Relaxed structures: Pb2Sn2HgS5

Films of Pb2Sn2HgS5 with (010) faces were cut to different thicknesses. Each has the bulk's composition, and bare surfaces. Indices refer to the conventional cell of the ordered crystal (Cm). The in-plane lattice was held at the bulk's, and all atoms relaxed.

The (010) surface of Pb2Sn2HgS5 (Cm), 6.2 Å film, relaxed in HSE06:
30
Lattice="16.7913 0.2236 0 -0.3031 7.3591 0 0 0 17.1429" pbc="T T F"
S 4.251 3.744 5.684
Hg 6.18 2.529 6.005
S 7.957 1.054 6.218
Sn 13.715 1.044 6.549
S 14.787 6.43 6.523
Pb 0.131 3.249 6.568
Pb 3.251 6.012 6.553
Sn 10.281 6.215 6.611
S 1.676 1.227 6.653
S 11.622 4.124 6.693
Hg 7.734 0.774 8.571
Pb 3.403 2.222 8.571
S 15.152 2.425 8.571
Sn 10.193 3.115 8.571
S 1.506 4.622 8.571
Sn 13.457 5.096 8.571
S 8.788 5.438 8.571
S 4.611 7.006 8.571
Pb -0.165 7.147 8.571
S 11.861 7.516 8.571
S 1.676 1.227 10.49
S 11.622 4.124 10.45
Sn 10.281 6.215 10.532
Sn 13.715 1.044 10.594
Pb 0.131 3.249 10.575
Pb 3.251 6.012 10.59
S 14.787 6.43 10.62
S 7.957 1.054 10.925
Hg 6.18 2.529 11.138
S 4.251 3.744 11.459

The (010) surface of Pb2Sn2HgS5 (Cm), 6.2 Å film, relaxed in PBEsol:
30
Lattice="16.5689 0 0 -0.3945 7.1484 0 0 0 17.1429" pbc="T T F"
S 4.371 3.657 6.07
S 8.157 1.047 6.339
Hg 6.376 2.533 6.345
Sn 13.391 0.815 6.54
S 1.564 1.251 6.607
Pb -0.02 3.245 6.572
Sn 9.931 5.685 6.621
Pb 3.153 5.959 6.591
S 14.438 6.012 6.579
S 11.403 3.69 6.698
Hg 7.593 0.121 8.571
S 14.789 2.237 8.571
Pb 3.331 2.351 8.571
Sn 9.967 2.472 8.571
S 1.433 4.66 8.571
Sn 13.103 4.673 8.571
S 8.4 4.856 8.571
Pb -0.323 7.021 8.571
S 4.541 7.046 8.571
S 11.432 7.088 8.571
S 11.403 3.69 10.445
S 1.564 1.251 10.536
Sn 9.931 5.685 10.522
Sn 13.391 0.815 10.603
Pb -0.02 3.245 10.571
Pb 3.153 5.959 10.552
S 14.438 6.012 10.564
S 8.157 1.047 10.804
Hg 6.376 2.533 10.798
S 4.371 3.657 11.073

The (010) surface of Pb2Sn2HgS5 (Cm), 6.2 Å film, relaxed in r2SCAN:
30
Lattice="16.766 0.1704 0 -0.3257 7.3404 0 0 0 17.1429" pbc="T T F"
S 4.288 3.75 5.807
Hg 6.208 2.501 6.095
S 7.961 0.977 6.208
Sn 13.664 0.984 6.538
S 14.735 6.356 6.532
S 1.649 1.257 6.638
Pb 0.089 3.275 6.56
Pb 3.232 6.053 6.558
Sn 10.224 6.108 6.608
S 11.601 4.031 6.695
Hg 7.765 0.685 8.571
Pb 3.406 2.295 8.571
S 15.083 2.393 8.571
Sn 10.171 2.997 8.571
S 1.484 4.665 8.571
Sn 13.419 5.011 8.571
S 8.725 5.314 8.571
S 4.595 7.067 8.571
Pb -0.187 7.156 8.571
S 11.787 7.439 8.571
S 11.601 4.031 10.448
S 1.649 1.257 10.505
Sn 10.224 6.108 10.535
Sn 13.664 0.984 10.605
Pb 0.089 3.275 10.583
Pb 3.232 6.053 10.585
S 14.735 6.356 10.611
S 7.961 0.977 10.935
Hg 6.208 2.501 11.048
S 4.288 3.75 11.336

The (010) surface of Pb2Sn2HgS5 (Cm), 8.3 Å film, relaxed in HSE06:
40
Lattice="16.7913 0.2236 0 -0.3031 7.3591 0 0 0 19.2144" pbc="T T F"
Sn 13.664 1.038 6.019
Sn 10.089 5.913 5.964
Pb -0.01 3.461 6.209
S 4.607 3.824 6.252
S 11.666 3.849 6.376
Pb 3.147 6.296 6.36
S 8.551 1.429 6.463
Hg 6.791 2.997 6.547
S 14.76 6.228 6.598
S 1.507 1.214 6.723
S 11.799 0.157 7.55
S 14.883 2.599 7.81
S 8.515 5.084 7.808
Hg 6.819 6.732 7.801
S 1.408 4.947 8.04
Sn 10.314 2.317 8.107
Sn 13.258 4.795 8.175
S 4.909 0.139 8.256
Pb 3.366 2.614 8.326
Pb 16.443 7.43 8.436
Pb 16.594 3.75 10.779
Pb 3.214 6.294 10.888
Sn 13.41 1.115 11.04
S 4.758 3.819 10.959
Sn 10.163 5.996 11.108
S 1.559 1.268 11.174
S 8.667 1.405 11.407
Hg 6.97 3.053 11.414
S 14.731 6.279 11.404
S 11.648 3.837 11.665
S 1.356 4.893 12.492
S 14.912 2.548 12.617
Hg 6.64 6.677 12.667
S 11.818 0.169 12.838
S 8.399 5.108 12.751
Pb 3.299 2.617 12.854
S 4.759 0.144 12.963
Pb -0.162 7.14 13.005
Sn 13.512 4.717 13.196
Sn 10.241 2.233 13.25

The (010) surface of Pb2Sn2HgS5 (Cm), 8.3 Å film, relaxed in PBEsol:
40
Lattice="16.5689 0 0 -0.3945 7.1484 0 0 0 19.2144" pbc="T T F"
Sn 13.339 0.852 6.326
S 4.623 3.803 6.314
Pb -0.061 3.484 6.354
Sn 9.746 5.43 6.449
Pb 3.141 6.244 6.546
S 8.377 1.064 6.636
S 11.471 3.493 6.581
S 1.496 1.224 6.66
Hg 6.637 2.673 6.745
S 14.48 5.877 6.719
S 14.701 2.347 8.048
S 11.205 6.999 8.003
S 1.397 4.879 8.209
Hg 6.721 6.395 8.242
Sn 10.035 2.048 8.376
Pb 3.292 2.642 8.37
S 8.232 4.531 8.409
Sn 13.018 4.534 8.392
S 4.95 0.267 8.498
Pb 16.169 7.141 8.513
Pb 16.366 3.567 10.701
S 4.753 3.842 10.717
S 8.429 0.956 10.805
Sn 13.215 0.96 10.822
Sn 9.837 5.622 10.838
Pb 3.095 6.216 10.844
S 1.594 1.305 11.006
Hg 6.919 2.821 10.972
S 11.402 3.425 11.211
S 14.504 5.921 11.167
S 14.677 2.303 12.495
Hg 6.44 6.247 12.47
S 8.18 4.638 12.578
S 1.298 4.798 12.555
S 11.274 7.067 12.633
Pb 3.339 2.67 12.668
Sn 9.943 1.856 12.765
S 4.821 0.229 12.9
Sn 13.142 4.427 12.888
Pb -0.258 7.058 12.861

The (010) surface of Pb2Sn2HgS5 (Cm), 8.3 Å film, relaxed in r2SCAN:
40
Lattice="16.766 0.1704 0 -0.3257 7.3404 0 0 0 19.2144" pbc="T T F"
Sn 13.62 0.954 5.991
Sn 9.932 5.801 6.137
Pb 0.003 3.481 6.192
S 11.623 3.82 6.402
S 4.654 3.878 6.392
Pb 3.167 6.359 6.442
S 14.732 6.157 6.588
S 1.493 1.206 6.726
S 8.54 1.344 6.656
Hg 6.763 2.887 6.75
S 11.466 7.418 7.582
S 14.853 2.538 7.762
S 1.393 4.966 8.072
S 8.507 4.978 8.15
Hg 6.771 6.579 8.123
Sn 10.35 2.251 8.222
Sn 13.228 4.741 8.186
S 4.942 0.227 8.374
Pb 3.303 2.688 8.408
Pb 16.35 7.414 8.456
Pb 16.513 3.744 10.759
S 4.779 3.897 10.84
Pb 3.141 6.358 10.807
Sn 13.391 1.071 11.028
Sn 10.187 5.921 10.992
S 1.556 1.296 11.143
S 8.67 1.308 11.065
Hg 6.934 2.909 11.091
S 14.69 6.208 11.452
S 11.629 3.748 11.632
S 1.33 4.876 12.489
Hg 6.6 6.557 12.465
S 14.895 2.487 12.626
S 8.377 5.014 12.558
S 11.785 0.15 12.812
S 4.817 0.207 12.822
Pb 3.33 2.689 12.772
Pb -0.16 7.151 13.022
Sn 10.095 2.131 13.077
Sn 13.457 4.624 13.224
